Relaxed structures: Co2Pt

Biaxial strain was applied to Co2Pt in the (0001) plane. Positive strain is tensile. Indices refer to the conventional cell of the ordered crystal (P-3m1). On the cubic axes of the simpler crystal in which Co and Pt aren't told apart, (0001) is of the type {111}. The atoms and the rest of the lattice relaxed, so that the only stress is the imposed one.

Co2Pt (P-3m1), spin-polarized, relaxed in WC (GPAW) (doubtful):
{"group": "P-3m1", "cell": {"a": 2.625, "c": 6.251}, "sites": [["Co", "2d", "1/3", "2/3", 0.3503], ["Pt", "1a", 0, 0, 0]]}

Co2Pt (P-3m1), spin-polarized, relaxed in r2SCAN-L (VASP):
{"group": "P-3m1", "cell": {"a": 2.649, "c": 6.287}, "sites": [["Co", "2d", "1/3", "2/3", 0.3512], ["Pt", "1a", 0, 0, 0]]}

Co2Pt (P-3m1), -1% biaxial strain in the (0001) plane, spin-polarized, relaxed in PBEsol (VASP) (doubtful):
{"group": "P-3m1", "cell": {"a": 2.588, "c": 6.266}, "sites": [["Co", "2d", "1/3", "2/3", 0.3506], ["Pt", "1a", 0, 0, 0]]}

Co2Pt (P-3m1), -1% biaxial strain in the (0001) plane, spin-polarized, relaxed in r2SCAN-L (VASP):
{"group": "P-3m1", "cell": {"a": 2.622, "c": 6.332}, "sites": [["Co", "2d", "1/3", "2/3", 0.3513], ["Pt", "1a", 0, 0, 0]]}

Co2Pt (P-3m1), +1% biaxial strain in the (0001) plane, spin-polarized, relaxed in PBEsol (VASP) (doubtful):
{"group": "P-3m1", "cell": {"a": 2.641, "c": 6.182}, "sites": [["Co", "2d", "1/3", "2/3", 0.3503], ["Pt", "1a", 0, 0, 0]]}

Co2Pt (P-3m1), +1% biaxial strain in the (0001) plane, spin-polarized, relaxed in r2SCAN-L (VASP):
{"group": "P-3m1", "cell": {"a": 2.675, "c": 6.243}, "sites": [["Co", "2d", "1/3", "2/3", 0.3512], ["Pt", "1a", 0, 0, 0]]}

Co2Pt (P-3m1), +2% biaxial strain in the (0001) plane, spin-polarized, relaxed in PBEsol (VASP) (doubtful):
{"group": "P-3m1", "cell": {"a": 2.667, "c": 6.14}, "sites": [["Co", "2d", "1/3", "2/3", 0.3503], ["Pt", "1a", 0, 0, 0]]}

Co2Pt (P-3m1), +2% biaxial strain in the (0001) plane, spin-polarized, relaxed in WC (GPAW) (doubtful):
{"group": "P-3m1", "cell": {"a": 2.678, "c": 6.165}, "sites": [["Co", "2d", "1/3", "2/3", 0.3502], ["Pt", "1a", 0, 0, 0]]}

Co2Pt (P-3m1), +2% biaxial strain in the (0001) plane, spin-polarized, relaxed in r2SCAN-L (VASP):
{"group": "P-3m1", "cell": {"a": 2.702, "c": 6.197}, "sites": [["Co", "2d", "1/3", "2/3", 0.3513], ["Pt", "1a", 0, 0, 0]]}

Co2Pt (P-3m1), +2% biaxial strain in the (0001) plane, other dimensions held, spin-polarized, relaxed in PBEsol (VASP) (doubtful):
{"group": "P-3m1", "cell": {"a": 2.667, "c": 6.224}, "sites": [["Co", "2d", "1/3", "2/3", 0.3504], ["Pt", "1a", 0, 0, 0]]}

Co2Pt (P-3m1), +2% biaxial strain in the (0001) plane, other dimensions held, spin-polarized, relaxed in r2SCAN-L (VASP):
{"group": "P-3m1", "cell": {"a": 2.702, "c": 6.287}, "sites": [["Co", "2d", "1/3", "2/3", 0.3515], ["Pt", "1a", 0, 0, 0]]}
